Relaxed structures: TaRhPtZn

In TaRhPtZn, every Pt atom was replaced by Ni, Pd or Au. Each began in the structure of TaRhPtZn, and the atoms and the lattice relaxed within its symmetry.

TaRhPtZn (I-4m2), relaxed in PBEsol (VASP):
{"group": "I-4m2", "cell": {"a": 3.955, "c": 7.484}, "sites": [["Pt", "2c", 0, 0.5, 0.25], ["Rh", "2d", 0, 0.5, 0.75], ["Ta", "2a", 0, 0, 0], ["Zn", "2b", 0, 0, 0.5]]}

TaRhNiZn (I-4m2), relaxed in PBEsol (VASP):
{"group": "I-4m2", "cell": {"a": 3.858, "c": 7.262}, "sites": [["Ni", "2c", 0, 0.5, 0.25], ["Rh", "2d", 0, 0.5, 0.75], ["Ta", "2a", 0, 0, 0], ["Zn", "2b", 0, 0, 0.5]]}

TaRhPdZn (I-4m2), relaxed in PBEsol (VASP):
{"group": "I-4m2", "cell": {"a": 3.945, "c": 7.461}, "sites": [["Pd", "2c", 0, 0.5, 0.25], ["Rh", "2d", 0, 0.5, 0.75], ["Ta", "2a", 0, 0, 0], ["Zn", "2b", 0, 0, 0.5]]}

TaRhNiZn (I-4m2), held on the lattice of TaRhPtZn, spin-polarized, relaxed in r2SCAN (VASP):
{"group": "I-4m2", "cell": {"a": 3.988, "c": 7.487}, "sites": [["Ni", "2c", 0, 0.5, 0.25], ["Rh", "2d", 0, 0.5, 0.75], ["Ta", "2a", 0, 0, 0], ["Zn", "2b", 0, 0, 0.5]]}

TaRhNiZn (I-4m2), held on the lattice of TaRhPtZn, spin-polarized, relaxed in PBEsol (VASP):
{"group": "I-4m2", "cell": {"a": 3.955, "c": 7.484}, "sites": [["Ni", "2c", 0, 0.5, 0.25], ["Rh", "2d", 0, 0.5, 0.75], ["Ta", "2a", 0, 0, 0], ["Zn", "2b", 0, 0, 0.5]]}
